Relaxed structures: Cd3SiO5

In Cd3SiO5, every Cd atom was replaced by Zn or Hg. Each began in the structure of Cd3SiO5, and the atoms and the lattice relaxed within its symmetry.

Hg3SiO5 (P4/nmm), held on the lattice of Cd3SiO5, relaxed in PBE (VASP):
{"group": "P4/nmm", "origin": 2, "cell": {"a": 6.924, "c": 5.075}, "sites": [["Hg", "2c", 0.25, 0.25, 0.0017], ["Hg", "4e", 0, 0, 0.5], ["O", "2c", 0.25, 0.25, 0.4238], ["O", "8i", 0.0598, 0.75, 0.1933], ["Si", "2a", 0.25, 0.75, 0]]}
